Relaxed structures: Ge2Sc2Te5

Hydrostatic pressure was applied to Ge2Sc2Te5. The atoms and the lattice relaxed at each pressure.

Ge2Sc2Te5 (R3m), at 0.5 GPa, relaxed in rev-vdW-DF2 (VASP):
{"group": "R3m", "cell": {"a": 4.07, "c": 53.348}, "sites": [["Ge", "3a", 0, 0, 0.5054], ["Ge", "3a", 0, 0, 0.9104], ["Sc", "3a", 0, 0, 0.0967], ["Sc", "3a", 0, 0, 0.694], ["Te", "3a", 0, 0, 0.2006], ["Te", "3a", 0, 0, 0.3959], ["Te", "3a", 0, 0, 0.6049], ["Te", "3a", 0, 0, 0.7942], ["Te", "3a", 0, 0, 0.9978]]}

Ge2Sc2Te5 (R3m), at 1 GPa, relaxed in rev-vdW-DF2 (VASP):
{"group": "R3m", "cell": {"a": 4.056, "c": 52.957}, "sites": [["Ge", "3a", 0, 0, 0.5054], ["Ge", "3a", 0, 0, 0.9103], ["Sc", "3a", 0, 0, 0.0967], ["Sc", "3a", 0, 0, 0.6938], ["Te", "3a", 0, 0, 0.2008], ["Te", "3a", 0, 0, 0.3959], ["Te", "3a", 0, 0, 0.6051], ["Te", "3a", 0, 0, 0.7946], ["Te", "3a", 0, 0, 0.9973]]}

Ge2Sc2Te5 (R3m), at 1.5 GPa, relaxed in rev-vdW-DF2 (VASP):
{"group": "R3m", "cell": {"a": 4.042, "c": 52.649}, "sites": [["Ge", "3a", 0, 0, 0.0897], ["Ge", "3a", 0, 0, 0.4946], ["Sc", "3a", 0, 0, 0.3063], ["Sc", "3a", 0, 0, 0.9033], ["Te", "3a", 0, 0, 0.0031], ["Te", "3a", 0, 0, 0.2051], ["Te", "3a", 0, 0, 0.3947], ["Te", "3a", 0, 0, 0.6042], ["Te", "3a", 0, 0, 0.799]]}
